Crystal record: TiAl2Si (Cmcm)

TiAl2Si was modelled from ZrAl2Si (Cmcm) by replacing Zr by Ti.

The geometry is from r2SCAN (our DFT code, 500 eV cutoff) under symmetry constraints. Values from the hybrid HSE06 (our DFT code) and PBEsol (our DFT code) follow a separate relaxation.

Computing times, on virtual CPUs of a shared AMD EPYC server
Method | k-points | One run
r2SCAN (our DFT code) | 10×10×5 | 54 s on 1 CPU
PBEsol (our DFT code) | 10×10×5 | 40 s on 1 CPU
SCAN+rVV10 (VASP) | 10×10×5 | not given
SCAN (VASP) | 10×10×5 | not given
HSE06 (our DFT code) | 8×8×4 | 81 s on 2 CPUs
PBEsol+DMFT (w2dynamics) | 10×10×4 | not given
One run is the wall time to compute the 8-atom cell from scratch, at fixed geometry with those k-points, plus any analysis of its bands, orbitals and charges, which differs between methods. DMFT's k-points and times are for primitive cells, which can have fewer atoms, and one run covers its bands and all the iterations of its loop.

The resistivity is only the part that phonons cause in a perfect, ordered crystal, by the Boltzmann equation with harmonic phonons and no thermal expansion. In tests, half of 74 compounds measured 1.1 to 2 times r2SCAN's value, or 1.2 to 2.1 times PBEsol's, in part from their defects. A quarter measured more, carbides often several times as much, and a few about a third less than was computed. The mean over directions is the inverse of the mean conductivity, and is near a polycrystal's value. HSE06 tends to make a metal's bands too wide and its moments too large, so a GGA is often nearer to measurement.

The crystal is orthorhombic (Cmcm). Its primitive cell in JSON:
{"lattice_angstrom": [[1.8304, -4.5336, 0.0], [1.8304, 4.5336, 0.0], [0.0, 0.0, 7.3705]], "species": ["Al", "Al", "Al", "Al", "Si", "Si", "Ti", "Ti"], "fractional": [[0.6333, 0.3667, 0.0537], [0.3667, 0.6333, 0.9463], [0.3667, 0.6333, 0.5537], [0.6333, 0.3667, 0.4463], [0.2367, 0.7633, 0.25], [0.7633, 0.2367, 0.75], [0.9413, 0.0587, 0.25], [0.0587, 0.9413, 0.75]]}

At 0 K, r2SCAN finds no imaginary vibration in a supercell of 256 atoms.

Method | Formation energy (eV/atom) | Volume per atom (Å³) | Resistivity from phonons at 300 K (mean over directions), in μΩ cm | Bulk modulus (GPa)
r2SCAN | −0.301 | 15.29 | 34.0 | n/a
HSE06 | −0.296 | 15.27 | n/a | n/a
PBEsol | −0.322 | 15.24 | 33.9 | 118

It has no band gap in r2SCAN. It has none in HSE06 either. Dynamical mean-field theory (PBEsol+DMFT in w2dynamics; U = 3.7 eV and J = 0.57 eV on Ti d) describes the paramagnet at 600 K. Such results depend on U and J. The paramagnet is a Fermi liquid. It has a mass enhancement of 1.1 and no large unscreened d moment.